Crystal record: Sr2HfSnO6 (P4/mcc)

Sr2HfSnO6 was built from Sr2HfSnO6 (I4/m; itself made from SrSnO3 by substitution) by rearranging the Sn and Hf atoms into a pattern of space group P4/mcc.

We optimised the atoms and lattice with plane-wave PBEsol in VASP, keeping the symmetry. We then ran the hybrid HSE06@PBE (GPAW) and rSCAN (VASP) on the result. For comparison we relaxed it with the machine-learned potential MACE-MPA-0.

Computing times, on virtual CPUs of a shared server
Method | k-points | One run
PBEsol (VASP) | 4×4×3 | not given
rSCAN (VASP) | 4×4×3 | not given
HSE06@PBE (GPAW) | 2×2×2 | 4.7 min on 6 CPUs
MACE-MPA-0 | n/a | under 1 s on 1 CPU
One run is the wall time to compute the 20-atom cell from scratch, at fixed geometry with those k-points, plus any analysis of its bands, orbitals and charges, which differs between methods.

A machine-learned potential finds that this structure, once disturbed, distorts and gains at least 5 meV per atom.

Property | Method and value
Band gap (eV) | PBEsol gives 3.58, HSE06@PBE gives 5.44, rSCAN gives 4.25
Formation energy (eV/atom) | PBEsol gives −2.935, MACE-MPA-0 gives −2.964
Volume per atom (Å³) | PBEsol gives 13.35, MACE-MPA-0 gives 13.80
Harmonic-mean electron mass (m_e) | PBEsol gives 0.445

In PBEsol the gap is direct in this ordered cell; the valence edge is mainly O p; the conduction edge is mainly Sn s and Hf d.

At 0 K, MACE-MPA-0 finds it unstable, with imaginary vibration at the zone centre (down to 92i cm⁻¹). In PBEsol another ordering, of space group I4/m, lies 6 meV/atom lower.

data_Sr2HfSnO6
_symmetry_space_group_name_H-M 'P4/mcc'
_symmetry_Int_Tables_number 124
_cell_length_a 5.687
_cell_length_b 5.687
_cell_length_c 8.255
_cell_angle_alpha 90
_cell_angle_beta 90
_cell_angle_gamma 90
loop_
_atom_site_label
_atom_site_fract_x
_atom_site_fract_y
_atom_site_fract_z
O1 0.197 0.3029 0
O2 0.5 0.5 0.25
O3 0 0 0.25
Sr1 0 0.5 0.25
Sn1 0.5 0.5 0
Hf1 0 0 0

Sr has 8 O at 2.60 to 2.84 Å; Hf has 6 O at 2.06 Å; Sn has 6 O at 2.06 Å.